Relaxed structures: TaNbN2

In TaNbN2, every N atom was replaced by C, P or As. Each began in the structure of TaNbN2, and the atoms and the lattice relaxed within its symmetry.

TaNbN2 (Pmm2), relaxed in optB88-vdW (CP2K):
{"group": "Pmm2", "cell": {"a": 2.896, "b": 2.96, "c": 10.259}, "sites": [["N", "1a", 0, 0, 0.1707], ["N", "1a", 0, 0, 0.6626], ["N", "1b", 0, 0.5, 0.4164], ["N", "1b", 0, 0.5, 0.917], ["Nb", "1c", 0.5, 0, 0.8335], ["Nb", "1d", 0.5, 0.5, 0.0842], ["Ta", "1c", 0.5, 0, 0.3332], ["Ta", "1d", 0.5, 0.5, 0.5824]]}

TaNbC2 (Pmm2), relaxed in r2SCAN (VASP):
{"group": "Pmm2", "cell": {"a": 2.864, "b": 3.053, "c": 10.584}, "sites": [["C", "1a", 0, 0, 0.1683], ["C", "1a", 0, 0, 0.665], ["C", "1b", 0, 0.5, 0.4167], ["C", "1b", 0, 0.5, 0.9167], ["Nb", "1c", 0.5, 0, 0.8331], ["Nb", "1d", 0.5, 0.5, 0.0836], ["Ta", "1c", 0.5, 0, 0.3334], ["Ta", "1d", 0.5, 0.5, 0.5831]]}

TaNbC2 (Pmm2), relaxed in PBEsol (VASP):
{"group": "Pmm2", "cell": {"a": 2.858, "b": 3.026, "c": 10.491}, "sites": [["C", "1a", 0, 0, 0.1678], ["C", "1a", 0, 0, 0.6655], ["C", "1b", 0, 0.5, 0.4168], ["C", "1b", 0, 0.5, 0.9166], ["Nb", "1c", 0.5, 0, 0.8333], ["Nb", "1d", 0.5, 0.5, 0.0832], ["Ta", "1c", 0.5, 0, 0.3333], ["Ta", "1d", 0.5, 0.5, 0.5834]]}

TaNbC2 (Pmm2), relaxed in optB88-vdW (CP2K):
{"group": "Pmm2", "cell": {"a": 2.883, "b": 3.059, "c": 10.61}, "sites": [["C", "1a", 0, 0, 0.1704], ["C", "1a", 0, 0, 0.663], ["C", "1b", 0, 0.5, 0.4168], ["C", "1b", 0, 0.5, 0.9167], ["Nb", "1c", 0.5, 0, 0.8327], ["Nb", "1d", 0.5, 0.5, 0.0836], ["Ta", "1c", 0.5, 0, 0.3339], ["Ta", "1d", 0.5, 0.5, 0.583]]}

TaNbP2 (Pmm2), relaxed in r2SCAN (VASP):
{"group": "Pmm2", "cell": {"a": 3.318, "b": 3.326, "c": 11.519}, "sites": [["Nb", "1c", 0.5, 0, 0.8333], ["Nb", "1d", 0.5, 0.5, 0.0838], ["P", "1a", 0, 0, 0.167], ["P", "1a", 0, 0, 0.6663], ["P", "1b", 0, 0.5, 0.4165], ["P", "1b", 0, 0.5, 0.9168], ["Ta", "1c", 0.5, 0, 0.3334], ["Ta", "1d", 0.5, 0.5, 0.5829]]}

TaNbP2 (Pmm2), relaxed in PBEsol (VASP):
{"group": "Pmm2", "cell": {"a": 3.288, "b": 3.318, "c": 11.392}, "sites": [["Nb", "1b", 0, 0.5, 0.1665], ["Nb", "1d", 0.5, 0.5, 0.9165], ["P", "1a", 0, 0, 0.3331], ["P", "1a", 0, 0, 0.8335], ["P", "1c", 0.5, 0, 0.0832], ["P", "1c", 0.5, 0, 0.5835], ["Ta", "1b", 0, 0.5, 0.6668], ["Ta", "1d", 0.5, 0.5, 0.4169]]}

TaNbP2 (Pmm2), relaxed in optB88-vdW (CP2K):
{"group": "Pmm2", "cell": {"a": 3.344, "b": 3.344, "c": 11.587}, "sites": [["Nb", "1c", 0.5, 0, 0.833], ["Nb", "1d", 0.5, 0.5, 0.0841], ["P", "1a", 0, 0, 0.168], ["P", "1a", 0, 0, 0.6654], ["P", "1b", 0, 0.5, 0.4165], ["P", "1b", 0, 0.5, 0.9168], ["Ta", "1c", 0.5, 0, 0.3337], ["Ta", "1d", 0.5, 0.5, 0.5826]]}

TaNbAs2 (Pmm2), relaxed in r2SCAN (VASP):
{"group": "Pmm2", "cell": {"a": 3.42, "b": 3.455, "c": 11.844}, "sites": [["As", "1a", 0, 0, 0.3336], ["As", "1a", 0, 0, 0.8331], ["As", "1c", 0.5, 0, 0.0831], ["As", "1c", 0.5, 0, 0.5836], ["Nb", "1b", 0, 0.5, 0.1667], ["Nb", "1d", 0.5, 0.5, 0.9162], ["Ta", "1b", 0, 0.5, 0.6667], ["Ta", "1d", 0.5, 0.5, 0.4171]]}

TaNbAs2 (Pmm2), relaxed in PBEsol (VASP):
{"group": "Pmm2", "cell": {"a": 3.378, "b": 3.461, "c": 11.703}, "sites": [["As", "1a", 0, 0, 0.3331], ["As", "1a", 0, 0, 0.8336], ["As", "1c", 0.5, 0, 0.0831], ["As", "1c", 0.5, 0, 0.5835], ["Nb", "1b", 0, 0.5, 0.1665], ["Nb", "1d", 0.5, 0.5, 0.9164], ["Ta", "1b", 0, 0.5, 0.6669], ["Ta", "1d", 0.5, 0.5, 0.4169]]}

TaNbAs2 (Pmm2), relaxed in optB88-vdW (CP2K):
{"group": "Pmm2", "cell": {"a": 3.446, "b": 3.496, "c": 11.94}, "sites": [["As", "1a", 0, 0, 0.3343], ["As", "1a", 0, 0, 0.8323], ["As", "1c", 0.5, 0, 0.0831], ["As", "1c", 0.5, 0, 0.5836], ["Nb", "1b", 0, 0.5, 0.167], ["Nb", "1d", 0.5, 0.5, 0.9159], ["Ta", "1b", 0, 0.5, 0.6664], ["Ta", "1d", 0.5, 0.5, 0.4175]]}

TaNbC2 (Pmm2), held on the lattice of TaNbN2, relaxed in r2SCAN (VASP):
{"group": "Pmm2", "cell": {"a": 2.883, "b": 2.947, "c": 10.208}, "sites": [["C", "1a", 0, 0, 0.1676], ["C", "1a", 0, 0, 0.6657], ["C", "1b", 0, 0.5, 0.4167], ["C", "1b", 0, 0.5, "11/12"], ["Nb", "1c", 0.5, 0, 0.8333], ["Nb", "1d", 0.5, 0.5, 0.0834], ["Ta", "1c", 0.5, 0, 0.3334], ["Ta", "1d", 0.5, 0.5, 0.5833]]}

TaNbC2 (Pmm2), held on the lattice of TaNbN2, relaxed in PBEsol (VASP):
{"group": "Pmm2", "cell": {"a": 2.865, "b": 2.93, "c": 10.148}, "sites": [["C", "1a", 0, 0, 0.1671], ["C", "1a", 0, 0, 0.6662], ["C", "1b", 0, 0.5, 0.4167], ["C", "1b", 0, 0.5, 0.9166], ["Nb", "1c", 0.5, 0, 0.8334], ["Nb", "1d", 0.5, 0.5, 0.0831], ["Ta", "1c", 0.5, 0, 0.3333], ["Ta", "1d", 0.5, 0.5, 0.5836]]}

TaNbC2 (Pmm2), held on the lattice of TaNbN2, relaxed in optB88-vdW (CP2K):
{"group": "Pmm2", "cell": {"a": 2.896, "b": 2.96, "c": 10.259}, "sites": [["C", "1a", 0, 0, 0.1696], ["C", "1a", 0, 0, 0.6637], ["C", "1b", 0, 0.5, 0.4167], ["C", "1b", 0, 0.5, 0.9167], ["Nb", "1c", 0.5, 0, 0.8327], ["Nb", "1d", 0.5, 0.5, 0.0835], ["Ta", "1c", 0.5, 0, 0.334], ["Ta", "1d", 0.5, 0.5, 0.5831]]}
